Relaxed structures: Rb3O4F

Films of Rb3O4F with (100) faces were cut to different thicknesses. Each has the bulk's composition, and bare surfaces. Indices refer to the conventional cell of the ordered crystal (I4/mmm). The in-plane lattice was held at the bulk's, and all atoms relaxed.

The (100) surface of Rb3O4F (I4/mmm), 4.0 Å film, relaxed in r2SCAN:
16
Lattice="4.0553 0 0 0 19.6867 0 0 0 15.0176" pbc="T T F"
Rb 2.028 9.843 6.182
O 2.028 7.014 6.25
O 2.028 12.673 6.25
O 2.028 5.707 6.504
O 2.028 13.979 6.504
Rb 2.028 2.992 6.893
Rb 2.028 16.695 6.893
F 2.028 0 7.219
F 0 9.843 7.798
Rb 0 6.852 8.125
Rb 0 12.835 8.125
O 0 4.136 8.514
O 0 15.551 8.514
Rb 0 0 8.836
O 0 2.83 8.767
O 0 16.857 8.767

The (100) surface of Rb3O4F (I4/mmm), 4.0 Å film, relaxed in PBEsol:
16
Lattice="4.0352 0 0 0 19.4897 0 0 0 15.0176" pbc="T T F"
Rb 2.018 9.745 6.208
O 2.018 6.939 6.263
O 2.018 12.551 6.263
O 2.018 5.633 6.508
O 2.018 13.857 6.508
Rb 2.018 2.971 6.916
Rb 2.018 16.519 6.916
F 2.018 0 7.228
F 0 9.745 7.789
Rb 0 6.774 8.102
Rb 0 12.716 8.102
O 0 4.112 8.509
O 0 15.378 8.509
Rb 0 0 8.81
O 0 2.806 8.755
O 0 16.684 8.755

The (100) surface of Rb3O4F (I4/mmm), 6.1 Å film, relaxed in r2SCAN:
24
Lattice="4.0553 0 0 0 19.6867 0 0 0 17.0352" pbc="T T F"
O 2.028 5.783 6.494
O 2.028 7.095 6.507
O 2.028 12.591 6.507
O 2.028 13.903 6.494
F 2.028 0 6.645
Rb 2.028 2.857 6.608
Rb 2.028 16.829 6.608
Rb 2.028 9.843 6.669
Rb 0 0 8.518
O 0 2.612 8.518
O 0 3.974 8.518
Rb 0 6.566 8.518
F 0 9.843 8.518
Rb 0 13.12 8.518
O 0 15.713 8.518
O 0 17.074 8.518
F 2.028 0 10.391
Rb 2.028 2.857 10.427
Rb 2.028 9.843 10.366
Rb 2.028 16.829 10.427
O 2.028 5.783 10.542
O 2.028 7.095 10.528
O 2.028 12.591 10.528
O 2.028 13.903 10.542

The (100) surface of Rb3O4F (I4/mmm), 6.1 Å film, relaxed in PBEsol:
24
Lattice="4.0352 0 0 0 19.4897 0 0 0 17.0352" pbc="T T F"
O 2.018 5.717 6.491
O 2.018 7.027 6.532
O 2.018 12.463 6.532
O 2.018 13.772 6.491
Rb 2.018 2.82 6.629
Rb 2.018 16.669 6.629
F 2.018 0 6.66
Rb 2.018 9.745 6.688
Rb 0 0 8.518
O 0 2.586 8.518
O 0 3.947 8.518
Rb 0 6.497 8.518
F 0 9.745 8.518
Rb 0 12.993 8.518
O 0 15.543 8.518
O 0 16.904 8.518
Rb 2.018 9.745 10.347
F 2.018 0 10.375
Rb 2.018 2.82 10.406
Rb 2.018 16.669 10.406
O 2.018 5.717 10.544
O 2.018 7.027 10.504
O 2.018 12.463 10.504
O 2.018 13.772 10.544

The (100) surface of Rb3O4F (I4/mmm), 8.1 Å film, relaxed in r2SCAN:
32
Lattice="4.0553 0 0 0 19.6867 0 0 0 19.0527" pbc="T T F"
O 2.028 6.979 6.386
O 2.028 12.708 6.386
O 2.028 5.674 6.46
Rb 2.028 9.843 6.492
O 2.028 14.012 6.46
Rb 2.028 2.823 6.699
Rb 2.028 16.864 6.699
F 2.028 0 6.933
F 0 9.843 8.164
O 0 3.981 8.418
Rb 0 6.618 8.422
Rb 0 13.069 8.422
O 0 15.706 8.418
O 0 2.643 8.614
O 0 17.044 8.614
Rb 0 0 8.753
Rb 2.028 9.843 10.3
O 2.028 7.2 10.439
O 2.028 12.486 10.439
Rb 2.028 3.226 10.631
O 2.028 5.863 10.635
O 2.028 13.824 10.635
Rb 2.028 16.461 10.631
F 2.028 0 10.889
F 0 9.843 12.119
Rb 0 7.02 12.353
Rb 0 12.666 12.353
Rb 0 0 12.56
O 0 4.169 12.593
O 0 15.518 12.593
O 0 2.864 12.667
O 0 16.822 12.667

The (100) surface of Rb3O4F (I4/mmm), 8.1 Å film, relaxed in PBEsol:
32
Lattice="4.0352 0 0 0 19.4897 0 0 0 19.0527" pbc="T T F"
O 2.018 6.903 6.407
O 2.018 12.586 6.407
O 2.018 5.599 6.464
Rb 2.018 9.745 6.512
O 2.018 13.891 6.464
Rb 2.018 2.797 6.73
Rb 2.018 16.693 6.73
F 2.018 0 6.955
F 0 9.745 8.154
O 0 3.958 8.407
Rb 0 6.553 8.41
Rb 0 12.936 8.41
O 0 15.532 8.407
O 0 2.625 8.625
O 0 16.864 8.625
Rb 0 0 8.742
Rb 2.018 9.745 10.311
O 2.018 7.119 10.428
O 2.018 12.37 10.428
Rb 2.018 3.191 10.643
O 2.018 5.787 10.646
O 2.018 13.703 10.646
Rb 2.018 16.298 10.643
F 2.018 0 10.898
F 0 9.745 12.097
Rb 0 6.948 12.322
Rb 0 12.542 12.322
Rb 0 0 12.541
O 0 2.841 12.646
O 0 4.146 12.589
O 0 15.344 12.589
O 0 16.648 12.646
